Crystal record: WV2B6 (P6/mmm)

WV2B6 was built from NbV2B6 (P6/mmm) by replacing Nb by W.

How was it computed?
The geometry is from r2SCAN (our DFT code, 500 eV cutoff) under symmetry constraints. Values from PBEsol (our DFT code) follow a separate relaxation.

Computing times, on virtual CPUs of a shared AMD EPYC server
Method | k-points | One run
r2SCAN (our DFT code) | 8×8×11 | 27 s on 1 CPU
PBEsol (our DFT code) | 8×8×11 | 17 s on 1 CPU
MS2 (GPAW) | 8×8×11 | not given
rMGGAC (VASP) | 8×8×11 | not given
HSE06 (our DFT code) | 8×8×10 | 38 s on 4 CPUs
One run is the wall time to compute the 9-atom cell from scratch, at fixed geometry with those k-points, plus any analysis of its bands, orbitals and charges, which differs between methods.

The resistivity is only the part that phonons cause in a perfect, ordered crystal, by the Boltzmann equation with harmonic phonons and no thermal expansion. In tests, half of 74 compounds measured 1.1 to 2 times r2SCAN's value, or 1.2 to 2.1 times PBEsol's, in part from their defects. A quarter measured more, carbides often several times as much, and a few about a third less than was computed. Spin-orbit coupling is left out, and can matter with W: in tests with Ta, W, Re, Ir and Pt, leaving it out put the resistivity 4 to 36% low. The mean over directions is the inverse of the mean conductivity, and is near a polycrystal's value.

What does the calculation predict?
Method | Formation energy (eV/atom) | Volume per atom (Å³) | Resistivity from phonons at 300 K (mean over directions), in μΩ cm | Bulk modulus (GPa)
r2SCAN | −0.548 | 8.11 | 20.1 | n/a
PBEsol | −0.590 | 8.03 | 18.3 | 316

It has no band gap in r2SCAN, and the states at the Fermi level are mainly V d. It has none in HSE06 either.

What is known of its stability?
At 0 K, r2SCAN finds no imaginary vibration in a supercell of 144 atoms, though the machine-learned potential PET-OMAD-S finds it unstable, with imaginary vibration in a supercell of 72 atoms (down to 85i cm⁻¹).

Where are the atoms?
data_WV2B6
_symmetry_space_group_name_H-M 'P6/mmm'
_symmetry_Int_Tables_number 191
_cell_length_a 5.227
_cell_length_b 5.227
_cell_length_c 3.085
_cell_angle_alpha 90
_cell_angle_beta 90
_cell_angle_gamma 120
loop_
_atom_site_label
_atom_site_fract_x
_atom_site_fract_y
_atom_site_fract_z
B1 0 0.337 0.5
V1 0.3333 0.6667 0
W1 0 0 0